Computed properties of WVSe4 (Cmmm)

WVSe4 was built from WVO4 (Cmmm; itself made from VO2 by substitution) by replacing O by Se.

How was it computed?
The geometry is from PBE (our DFT code, 420 eV cutoff) under symmetry constraints. Single-point runs followed with the hybrid HSE06 (our DFT code) and revTPSS (VASP).

Computing times, on virtual CPUs of a shared Intel Xeon (Granite Rapids) server
Method | k-points | One run
PBE (our DFT code) | 6×6×10 | 3.4 min on 2 CPUs
revTPSS (VASP) | 6×6×10 | not given
HSE06 (our DFT code) | 3×3×6 | 7.1 min on 2 CPUs
One run is the wall time to compute the 6-atom cell from scratch, at fixed geometry with those k-points, plus any analysis of its bands, orbitals and charges, which differs between methods.

A machine-learned potential finds that this structure, once disturbed, distorts and gains at least 76 meV per atom. The density of states is a broadened average over interpolated bands, and can be 20% or more from the value at the Fermi level itself. Bulk WVSe4 was computed with parallel spins. At its relaxed geometry under PBE, the lower of two antiparallel starts ends within 15 meV per magnetic atom, so the true order is left open.

What does the calculation predict?
Property | Method and value
Formation energy (eV/atom) | PBE gives −0.309
Spin moment per atom (μB) | PBE gives 0.11, HSE06 gives 0.31, revTPSS gives 0.17
Volume per atom (Å³) | PBE gives 21.28
Density of states at E_F (states/eV per atom) | PBE gives 0.90, revTPSS gives 0.79
Highest phonon at Γ (cm⁻¹) | PBE gives 288

It has no band gap in PBE, and the states at the Fermi level are mainly V d, Se p and W d.

What is known of its stability?
At 0 K, PBE finds it unstable, with imaginary vibration at the zone centre (down to 31i cm⁻¹).

Where are the atoms?
The crystal is orthorhombic (Cmmm). Its primitive cell in extended XYZ format, in Å:
6
Lattice="4.378 -4.302 0 4.378 4.302 0 0 0 3.3889" pbc="T T T"
Se 4.378 -1.771 0
Se 4.378 1.771 0
Se 6.901 0 1.694
Se 1.855 0 1.694
V 4.378 0 1.694
W 0 0 0